Relaxed structures: C4H6Cl10Si4

Hydrostatic pressure was applied to C4H6Cl10Si4. The atoms and the lattice relaxed at each pressure.

C4H6Cl10Si4 (P-1), relaxed in r2SCAN+D3(BJ) (our DFT code):
{"group": "P-1", "cell": {"a": 6.163, "b": 8.284, "c": 8.983, "alpha": 89.93, "beta": 81.95, "gamma": 79.8}, "sites": [["C", "2i", 0.0228, 0.2982, 0.5287], ["C", "2i", 0.1414, 0.3427, 0.3736], ["Cl", "2i", 0.0977, 0.9051, 0.7937], ["Cl", "2i", 0.1498, 0.6288, 0.1253], ["Cl", "2i", 0.3268, 0.4708, 0.7089], ["Cl", "2i", 0.3655, 0.2102, 0.0406], ["Cl", "2i", 0.377, 0.9704, 0.3334], ["H", "2i", 0.1082, 0.1815, 0.567], ["H", "2i", 0.1469, 0.7192, 0.4802], ["H", "2i", 0.3097, 0.3637, 0.3854], ["Si", "2i", 0.0052, 0.4533, 0.682], ["Si", "2i", 0.1926, 0.1645, 0.2402]]}

C4H6Cl10Si4 (P-1), relaxed in rVV10 (our DFT code):
{"group": "P-1", "cell": {"a": 6.112, "b": 8.215, "c": 8.954, "alpha": 89.48, "beta": 82.31, "gamma": 79.74}, "sites": [["C", "2i", 0.0278, 0.2938, 0.5307], ["C", "2i", 0.1454, 0.3406, 0.3744], ["Cl", "2i", 0.0977, 0.9106, 0.7964], ["Cl", "2i", 0.1502, 0.6311, 0.1197], ["Cl", "2i", 0.3327, 0.4744, 0.713], ["Cl", "2i", 0.3721, 0.2103, 0.0375], ["Cl", "2i", 0.3869, 0.9613, 0.3335], ["H", "2i", 0.1176, 0.1765, 0.5705], ["H", "2i", 0.1435, 0.7263, 0.4782], ["H", "2i", 0.316, 0.3626, 0.386], ["Si", "2i", 0.0062, 0.4526, 0.6844], ["Si", "2i", 0.1977, 0.1607, 0.2391]]}

C4H6Cl10Si4 (P-1), relaxed in HSE06+D3(BJ) (our DFT code):
{"group": "P-1", "cell": {"a": 6.164, "b": 8.242, "c": 8.972, "alpha": 89.74, "beta": 81.75, "gamma": 80.01}, "sites": [["C", "2i", 0.0239, 0.2974, 0.529], ["C", "2i", 0.1412, 0.3427, 0.3743], ["Cl", "2i", 0.0964, 0.907, 0.7925], ["Cl", "2i", 0.1487, 0.6289, 0.1249], ["Cl", "2i", 0.3261, 0.4727, 0.708], ["Cl", "2i", 0.3654, 0.2103, 0.0413], ["Cl", "2i", 0.3766, 0.9703, 0.3346], ["H", "2i", 0.1095, 0.1808, 0.5678], ["H", "2i", 0.1456, 0.7207, 0.4788], ["H", "2i", 0.3092, 0.3647, 0.3851], ["Si", "2i", 0.0059, 0.4534, 0.6817], ["Si", "2i", 0.1926, 0.1641, 0.2411]]}

C4H6Cl10Si4 (P-1), relaxed in LDA (SIESTA):
{"group": "P-1", "cell": {"a": 5.848, "b": 7.815, "c": 8.593, "alpha": 89.85, "beta": 84.82, "gamma": 80.34}, "sites": [["C", "2i", 0.0316, 0.2842, 0.5315], ["C", "2i", 0.1567, 0.3367, 0.377], ["Cl", "2i", 0.1019, 0.9198, 0.807], ["Cl", "2i", 0.1558, 0.6347, 0.1108], ["Cl", "2i", 0.3372, 0.4845, 0.7264], ["Cl", "2i", 0.3811, 0.2119, 0.0304], ["Cl", "2i", 0.4058, 0.9434, 0.3305], ["H", "2i", 0.1252, 0.1586, 0.5784], ["H", "2i", 0.1493, 0.7404, 0.4866], ["H", "2i", 0.3375, 0.3628, 0.3959], ["Si", "2i", 0.0014, 0.4512, 0.6886], ["Si", "2i", 0.2072, 0.1542, 0.2349]]}

C4H6Cl10Si4 (P-1), at 2 GPa, relaxed in r2SCAN+D3(BJ) (our DFT code):
{"group": "P-1", "cell": {"a": 5.884, "b": 7.875, "c": 8.65, "alpha": 90.15, "beta": 95.43, "gamma": 99.67}, "sites": [["C", "2i", 0.026, 0.7129, 0.4701], ["C", "2i", 0.1525, 0.6624, 0.6243], ["Cl", "2i", 0.0989, 0.0809, 0.1956], ["Cl", "2i", 0.1496, 0.3661, 0.8847], ["Cl", "2i", 0.3358, 0.5185, 0.2801], ["Cl", "2i", 0.3777, 0.7899, 0.9643], ["Cl", "2i", 0.3984, 0.0508, 0.6675], ["H", "2i", 0.1141, 0.8349, 0.4279], ["H", "2i", 0.1492, 0.2675, 0.512], ["H", "2i", 0.3262, 0.6387, 0.6041], ["Si", "2i", 0.0033, 0.5485, 0.3129], ["Si", "2i", 0.2047, 0.8458, 0.7636]]}

C4H6Cl10Si4 (P-1), at 2 GPa, relaxed in rVV10 (our DFT code):
{"group": "P-1", "cell": {"a": 5.885, "b": 7.868, "c": 8.665, "alpha": 89.79, "beta": 84.74, "gamma": 80.27}, "sites": [["C", "2i", 0.0295, 0.2844, 0.5314], ["C", "2i", 0.1555, 0.3361, 0.3768], ["Cl", "2i", 0.0995, 0.9222, 0.8049], ["Cl", "2i", 0.1513, 0.6347, 0.1117], ["Cl", "2i", 0.3381, 0.4843, 0.7221], ["Cl", "2i", 0.3801, 0.2099, 0.0334], ["Cl", "2i", 0.4044, 0.9431, 0.333], ["H", "2i", 0.1208, 0.1626, 0.5752], ["H", "2i", 0.1459, 0.7377, 0.4866], ["H", "2i", 0.3304, 0.36, 0.3968], ["Si", "2i", 0.0028, 0.4512, 0.6885], ["Si", "2i", 0.2076, 0.1519, 0.2363]]}

C4H6Cl10Si4 (P-1), at 2 GPa, relaxed in HSE06+D3(BJ) (our DFT code):
{"group": "P-1", "cell": {"a": 5.879, "b": 7.85, "c": 8.632, "alpha": 89.85, "beta": 84.27, "gamma": 80.33}, "sites": [["C", "2i", 0.0278, 0.2865, 0.5305], ["C", "2i", 0.1529, 0.3375, 0.3763], ["Cl", "2i", 0.0978, 0.9197, 0.8031], ["Cl", "2i", 0.1491, 0.6335, 0.1145], ["Cl", "2i", 0.3357, 0.4827, 0.7185], ["Cl", "2i", 0.3781, 0.21, 0.0357], ["Cl", "2i", 0.3984, 0.949, 0.3336], ["H", "2i", 0.117, 0.1649, 0.5735], ["H", "2i", 0.1473, 0.7341, 0.4861], ["H", "2i", 0.3266, 0.3619, 0.395], ["Si", "2i", 0.004, 0.4516, 0.6869], ["Si", "2i", 0.205, 0.1541, 0.2372]]}

C4H6Cl10Si4 (P-1), at 2 GPa, relaxed in LDA (SIESTA):
{"group": "P-1", "cell": {"a": 5.713, "b": 7.55, "c": 8.408, "alpha": 90.14, "beta": 93.02, "gamma": 99.01}, "sites": [["C", "2i", 0.0314, 0.7236, 0.4689], ["C", "2i", 0.1652, 0.6663, 0.6193], ["Cl", "2i", 0.1021, 0.0717, 0.1876], ["Cl", "2i", 0.1552, 0.3626, 0.8939], ["Cl", "2i", 0.338, 0.5063, 0.2677], ["Cl", "2i", 0.3851, 0.7876, 0.9704], ["Cl", "2i", 0.4186, 0.0707, 0.6692], ["H", "2i", 0.1238, 0.8531, 0.4185], ["H", "2i", 0.1516, 0.251, 0.5032], ["H", "2i", 0.348, 0.6382, 0.5914], ["Si", "2i", 0.0029, 0.4498, 0.6903], ["Si", "2i", 0.2152, 0.852, 0.7653]]}

C4H6Cl10Si4 (P-1), at 4 GPa, relaxed in r2SCAN+D3(BJ) (our DFT code):
{"group": "P-1", "cell": {"a": 5.746, "b": 7.652, "c": 8.479, "alpha": 90.26, "beta": 93.9, "gamma": 99.33}, "sites": [["C", "2i", 0.0262, 0.7196, 0.4701], ["C", "2i", 0.1603, 0.665, 0.6216], ["Cl", "2i", 0.0998, 0.0746, 0.1918], ["Cl", "2i", 0.151, 0.3641, 0.8896], ["Cl", "2i", 0.3373, 0.5117, 0.2751], ["Cl", "2i", 0.3822, 0.7894, 0.9664], ["Cl", "2i", 0.4103, 0.0626, 0.6676], ["H", "2i", 0.1143, 0.8451, 0.4256], ["H", "2i", 0.1512, 0.2603, 0.5048], ["H", "2i", 0.3363, 0.6405, 0.595], ["Si", "2i", 0.0004, 0.4501, 0.689], ["Si", "2i", 0.212, 0.8509, 0.7644]]}

C4H6Cl10Si4 (P-1), at 4 GPa, relaxed in rVV10 (our DFT code):
{"group": "P-1", "cell": {"a": 5.761, "b": 7.647, "c": 8.509, "alpha": 90.04, "beta": 93.58, "gamma": 99.17}, "sites": [["C", "2i", 0.0292, 0.722, 0.4691], ["C", "2i", 0.1627, 0.666, 0.6203], ["Cl", "2i", 0.0995, 0.0718, 0.1906], ["Cl", "2i", 0.152, 0.3631, 0.8921], ["Cl", "2i", 0.3388, 0.5083, 0.2728], ["Cl", "2i", 0.3848, 0.7887, 0.9675], ["Cl", "2i", 0.4156, 0.0675, 0.6671], ["H", "2i", 0.1197, 0.8471, 0.423], ["H", "2i", 0.1481, 0.2553, 0.5053], ["H", "2i", 0.3392, 0.6403, 0.5933], ["Si", "2i", 0.0009, 0.4498, 0.6899], ["Si", "2i", 0.2149, 0.8524, 0.7643]]}

C4H6Cl10Si4 (P-1), at 4 GPa, relaxed in HSE06+D3(BJ) (our DFT code):
{"group": "P-1", "cell": {"a": 5.735, "b": 7.624, "c": 8.455, "alpha": 90.03, "beta": 94.08, "gamma": 99.29}, "sites": [["C", "2i", 0.0277, 0.7202, 0.4697], ["C", "2i", 0.1607, 0.665, 0.6211], ["Cl", "2i", 0.0992, 0.0743, 0.1925], ["Cl", "2i", 0.1509, 0.3643, 0.8903], ["Cl", "2i", 0.3374, 0.5107, 0.276], ["Cl", "2i", 0.3826, 0.7894, 0.9665], ["Cl", "2i", 0.4103, 0.0629, 0.6668], ["H", "2i", 0.1167, 0.8454, 0.4243], ["H", "2i", 0.1499, 0.2588, 0.5061], ["H", "2i", 0.3369, 0.6398, 0.5955], ["Si", "2i", 0.0001, 0.5498, 0.3112], ["Si", "2i", 0.2122, 0.8509, 0.7639]]}

C4H6Cl10Si4 (P-1), at 4 GPa, relaxed in LDA (SIESTA):
{"group": "P-1", "cell": {"a": 5.62, "b": 7.374, "c": 8.294, "alpha": 90.27, "beta": 91.76, "gamma": 98.53}, "sites": [["C", "2i", 0.0299, 0.7293, 0.4699], ["C", "2i", 0.171, 0.6675, 0.6165], ["Cl", "2i", 0.1024, 0.0673, 0.1847], ["Cl", "2i", 0.1553, 0.3611, 0.8973], ["Cl", "2i", 0.3383, 0.5008, 0.265], ["Cl", "2i", 0.3881, 0.7867, 0.9712], ["Cl", "2i", 0.4271, 0.0789, 0.6684], ["H", "2i", 0.1203, 0.8624, 0.4183], ["H", "2i", 0.1549, 0.2462, 0.4952], ["H", "2i", 0.3551, 0.6384, 0.5821], ["Si", "2i", 0.0064, 0.4478, 0.6909], ["Si", "2i", 0.221, 0.8552, 0.7653]]}

C4H6Cl10Si4 (P-1), at 8 GPa, relaxed in r2SCAN+D3(BJ) (our DFT code):
{"group": "P-1", "cell": {"a": 5.573, "b": 7.345, "c": 8.281, "alpha": 90.48, "beta": 91.8, "gamma": 98.52}, "sites": [["C", "2i", 0.0247, 0.7295, 0.4716], ["C", "2i", 0.1709, 0.6671, 0.6167], ["Cl", "2i", 0.1001, 0.0675, 0.1867], ["Cl", "2i", 0.153, 0.3615, 0.8949], ["Cl", "2i", 0.3374, 0.5024, 0.269], ["Cl", "2i", 0.3875, 0.7874, 0.9681], ["Cl", "2i", 0.4258, 0.0765, 0.6672], ["H", "2i", 0.1105, 0.8609, 0.4255], ["H", "2i", 0.1557, 0.2508, 0.492], ["H", "2i", 0.3492, 0.6409, 0.5798], ["Si", "2i", 0.0066, 0.4469, 0.6901], ["Si", "2i", 0.2223, 0.8559, 0.7646]]}

C4H6Cl10Si4 (P-1), at 8 GPa, relaxed in rVV10 (our DFT code):
{"group": "P-1", "cell": {"a": 5.595, "b": 7.362, "c": 8.316, "alpha": 90.32, "beta": 91.57, "gamma": 98.36}, "sites": [["C", "2i", 0.0265, 0.7309, 0.4708], ["C", "2i", 0.1724, 0.6681, 0.6158], ["Cl", "2i", 0.1013, 0.0656, 0.186], ["Cl", "2i", 0.1544, 0.3613, 0.897], ["Cl", "2i", 0.339, 0.5001, 0.2677], ["Cl", "2i", 0.3884, 0.7872, 0.9694], ["Cl", "2i", 0.4285, 0.0803, 0.6668], ["H", "2i", 0.1142, 0.8614, 0.4229], ["H", "2i", 0.1538, 0.2472, 0.4926], ["H", "2i", 0.3513, 0.6413, 0.5787], ["Si", "2i", 0.0073, 0.4468, 0.6908], ["Si", "2i", 0.2237, 0.8571, 0.7646]]}

C4H6Cl10Si4 (P-1), at 8 GPa, relaxed in HSE06+D3(BJ) (our DFT code):
{"group": "P-1", "cell": {"a": 5.557, "b": 7.308, "c": 8.247, "alpha": 90.35, "beta": 91.82, "gamma": 98.42}, "sites": [["C", "2i", 0.026, 0.7305, 0.4715], ["C", "2i", 0.1716, 0.6672, 0.6161], ["Cl", "2i", 0.1002, 0.0672, 0.1868], ["Cl", "2i", 0.153, 0.3616, 0.8955], ["Cl", "2i", 0.3375, 0.5014, 0.2696], ["Cl", "2i", 0.3878, 0.7872, 0.9685], ["Cl", "2i", 0.4258, 0.0771, 0.6668], ["H", "2i", 0.1126, 0.8616, 0.4243], ["H", "2i", 0.1546, 0.2489, 0.4922], ["H", "2i", 0.3502, 0.6401, 0.5796], ["Si", "2i", 0.0064, 0.4468, 0.6899], ["Si", "2i", 0.2225, 0.856, 0.7644]]}

C4H6Cl10Si4 (P-1), at 8 GPa, relaxed in LDA (SIESTA):
{"group": "P-1", "cell": {"a": 5.479, "b": 7.118, "c": 8.15, "alpha": 90.48, "beta": 90.14, "gamma": 97.65}, "sites": [["C", "2i", 0.0267, 0.7382, 0.4728], ["C", "2i", 0.1794, 0.6682, 0.6121], ["Cl", "2i", 0.1037, 0.0621, 0.181], ["Cl", "2i", 0.156, 0.3592, 0.9015], ["Cl", "2i", 0.3382, 0.4941, 0.2622], ["Cl", "2i", 0.3911, 0.7849, 0.9729], ["Cl", "2i", 0.4376, 0.0888, 0.6672], ["H", "2i", 0.1137, 0.8772, 0.4211], ["H", "2i", 0.1608, 0.2392, 0.4816], ["H", "2i", 0.3653, 0.6377, 0.5679], ["Si", "2i", 0.0125, 0.4435, 0.6905], ["Si", "2i", 0.2289, 0.8581, 0.7651]]}
